Relaxed structures: TiSi2O6

Shear strain was applied to TiSi2O6 between [001] and [100]. The strain is the decrease of the right angle between them, in hundredths of a radian. Indices refer to the conventional cell of the ordered crystal (C222). Only the atoms relaxed in the strained cells.

TiSi2O6 (C222), +1.5% shear strain between [001] and [100], relaxed in PBE (GPAW):
{"group": "C2", "cell": {"a": 5.2, "b": 9.513, "c": 5.875, "beta": 90.86}, "sites": [["O", "2a", 0, 0.2119, 0], ["O", "2a", 0, 0.7801, 0], ["O", "4c", 0.1901, 0.39, 0.6867], ["O", "4c", 0.2033, 0.6141, 0.3277], ["Si", "4c", 0.2463, 0.2488, 0.8406], ["Ti", "2b", 0, 0.5024, 0.5]]}

TiSi2O6 (C222), +3% shear strain between [001] and [100], relaxed in PBE (GPAW):
{"group": "C2", "cell": {"a": 5.201, "b": 9.513, "c": 5.875, "beta": 91.72}, "sites": [["O", "2a", 0, 0.2084, 0], ["O", "2a", 0, 0.7767, 0], ["O", "4c", 0.1835, 0.3915, 0.6929], ["O", "4c", 0.2086, 0.616, 0.3339], ["Si", "4c", 0.2429, 0.2477, 0.8406], ["Ti", "2b", 0, 0.5046, 0.5]]}

TiSi2O6 (C222), +4.5% shear strain between [001] and [100], relaxed in PBE (GPAW):
{"group": "C2", "cell": {"a": 5.201, "b": 9.513, "c": 5.876, "beta": 92.58}, "sites": [["O", "2a", 0, 0.2056, 0], ["O", "2a", 0, 0.774, 0], ["O", "4c", 0.1777, 0.3925, 0.6978], ["O", "4c", 0.2128, 0.6176, 0.339], ["Si", "4c", 0.2398, 0.2467, 0.8404], ["Ti", "2b", 0, 0.5066, 0.5]]}
